Relaxed structures: Ti5O

One point defect at a time was put into Ti5O: O interstitial; N interstitial. The perfect cell has 36 atoms. Its lattice was held, and the atoms relaxed.

A neutral O interstitial in Ti5O (C2/c), 36-atom cell, relaxed in r2SCAN:
37
Lattice="2.7459 0 -7.0624 4.9511 -7.6515 0.003 -4.9511 -7.6515 -0.003" pbc="T T T"
O 2.743 -15.297 -7.056
O 2.744 -10.204 -7.061
O 2.743 -5.112 -7.057
Ti 1.558 -13.624 -6.699
Ti 1.566 -8.526 -6.663
Ti 1.581 -3.419 -6.685
Ti 4.343 -9.337 -6.045
Ti -0.608 -6.789 -6.036
Ti 4.341 -4.233 -6.035
O 3.179 -7.627 -5.688
Ti 2.053 -11.036 -5.291
Ti 2.062 -5.933 -5.266
Ti 2.064 -0.817 -5.289
Ti -0.206 -9.375 -4.579
Ti 4.766 -6.854 -4.582
Ti -0.203 -4.244 -4.582
Ti 2.553 -13.612 -3.886
Ti 2.504 -8.519 -3.91
Ti 2.551 -3.407 -3.877
O 1.376 -10.216 -3.526
O -3.567 -7.642 -3.523
O 1.375 -5.083 -3.537
Ti 0.192 -11.898 -3.179
Ti 0.212 -6.78 -3.184
Ti 0.212 -1.683 -3.166
Ti 2.958 -11.051 -2.494
Ti -1.993 -8.484 -2.486
Ti 2.952 -5.935 -2.483
Ti 0.68 -14.488 -1.765
Ti 0.69 -9.397 -1.772
Ti 0.68 -4.301 -1.769
Ti -1.594 -11.039 -1.037
Ti 3.364 -8.507 -1.042
Ti -1.612 -5.934 -1.036
Ti 1.177 -11.877 -0.357
Ti 1.173 -6.791 -0.377
Ti 1.161 -1.679 -0.376

A neutral O interstitial in Ti5O (C2/c), 36-atom cell, relaxed in PBEsol:
37
Lattice="2.7271 0 -7.0016 4.9123 -7.5706 0.001 -4.9123 -7.5706 -0.001" pbc="T T T"
O 2.724 -15.134 -6.995
O 2.722 -5.049 -7
Ti 1.548 -13.478 -6.645
Ti 1.565 -8.439 -6.608
Ti 1.573 -3.378 -6.63
Ti 4.306 -9.241 -5.993
Ti -0.602 -6.712 -5.983
Ti 4.308 -4.18 -5.98
O 3.16 -7.548 -5.627
Ti 2.039 -10.929 -5.244
Ti 2.051 -5.87 -5.225
Ti 2.053 -0.814 -5.243
Ti -0.202 -9.266 -4.541
Ti 4.734 -6.772 -4.544
Ti -0.201 -4.189 -4.542
Ti 2.535 -13.465 -3.852
Ti 2.486 -8.429 -3.871
Ti 2.532 -3.367 -3.842
O 1.366 -10.107 -3.496
O -3.536 -7.561 -3.492
O 1.365 -5.029 -3.508
Ti 0.192 -11.773 -3.154
Ti 0.211 -6.71 -3.159
Ti 0.212 -1.668 -3.138
Ti 2.934 -10.942 -2.469
Ti -1.977 -8.405 -2.46
Ti 2.931 -5.877 -2.461
Ti 0.683 -9.293 -1.756
Ti 0.677 -4.248 -1.757
Ti 0.675 -14.327 -1.749
Ti -1.585 -10.931 -1.03
Ti 3.338 -8.422 -1.033
Ti -1.596 -5.88 -1.032
Ti 1.17 -11.758 -0.351
Ti 1.155 -6.716 -0.371
Ti 1.151 -1.662 -0.369
O -0.004 -10.106 -0.001

A neutral N interstitial in Ti5O (C2/c), 36-atom cell, relaxed in r2SCAN:
37
Lattice="2.7459 0 -7.0624 4.9511 -7.6515 0.003 -4.9511 -7.6515 -0.003" pbc="T T T"
O 2.744 -15.295 -7.056
Ti 1.564 -13.622 -6.703
Ti 1.596 -8.521 -6.651
Ti 1.576 -3.408 -6.691
Ti 4.321 -9.32 -6.042
Ti -0.612 -6.791 -6.035
Ti 4.345 -4.232 -6.041
N 3.182 -7.634 -5.67
Ti 2.048 -11.042 -5.295
Ti 2.077 -5.949 -5.278
Ti 2.067 -0.82 -5.29
Ti -0.208 -9.376 -4.578
Ti 4.763 -6.855 -4.589
Ti -0.201 -4.245 -4.583
Ti 2.55 -13.611 -3.884
Ti 2.501 -8.514 -3.921
Ti 2.553 -3.413 -3.878
O 1.375 -10.218 -3.528
O -3.564 -7.643 -3.525
O 1.374 -5.088 -3.539
Ti 0.191 -11.9 -3.182
Ti 0.209 -6.78 -3.183
Ti 0.227 -1.691 -3.159
Ti 2.959 -11.054 -2.503
Ti -1.99 -8.481 -2.485
Ti 2.945 -5.933 -2.469
Ti 0.675 -14.49 -1.768
Ti 0.699 -9.398 -1.772
Ti 0.678 -4.295 -1.774
Ti -1.597 -11.036 -1.044
Ti 3.366 -8.503 -1.041
Ti -1.615 -5.934 -1.034
Ti 1.178 -11.882 -0.362
Ti 1.167 -1.674 -0.371
Ti 1.149 -6.792 -0.342
O -0.004 -10.213 -0.003
O -0.006 -5.095 0

A neutral N interstitial in Ti5O (C2/c), 36-atom cell, relaxed in PBEsol:
37
Lattice="2.7271 0 -7.0016 4.9123 -7.5706 0.001 -4.9123 -7.5706 -0.001" pbc="T T T"
O 2.725 -15.133 -6.997
Ti 1.553 -13.474 -6.649
Ti 1.59 -8.433 -6.596
Ti 1.568 -3.369 -6.636
Ti 4.287 -9.226 -5.99
Ti -0.606 -6.713 -5.982
Ti 4.311 -4.177 -5.986
N 3.163 -7.554 -5.613
Ti 2.035 -10.934 -5.247
Ti 2.064 -5.884 -5.236
Ti 2.056 -0.816 -5.245
Ti 4.731 -6.772 -4.552
Ti -0.204 -9.266 -4.54
Ti -0.199 -4.192 -4.543
Ti 2.533 -13.464 -3.85
Ti 2.483 -8.423 -3.879
Ti 2.533 -3.372 -3.844
O 1.365 -10.109 -3.498
O -3.534 -7.563 -3.494
O 1.365 -5.035 -3.509
Ti 0.191 -11.774 -3.156
Ti 0.207 -6.71 -3.16
Ti 0.224 -1.676 -3.133
Ti 2.934 -10.944 -2.476
Ti -1.974 -8.401 -2.46
Ti 2.925 -5.876 -2.45
Ti 0.67 -14.329 -1.752
Ti 0.689 -9.295 -1.756
Ti 0.675 -4.242 -1.76
Ti -1.587 -10.93 -1.035
Ti 3.34 -8.419 -1.032
Ti -1.599 -5.879 -1.031
Ti 1.171 -11.763 -0.356
Ti 1.156 -1.659 -0.366
Ti 1.136 -6.719 -0.338
O -0.006 -10.112 -0.004
O -0.007 -5.036 -0.002
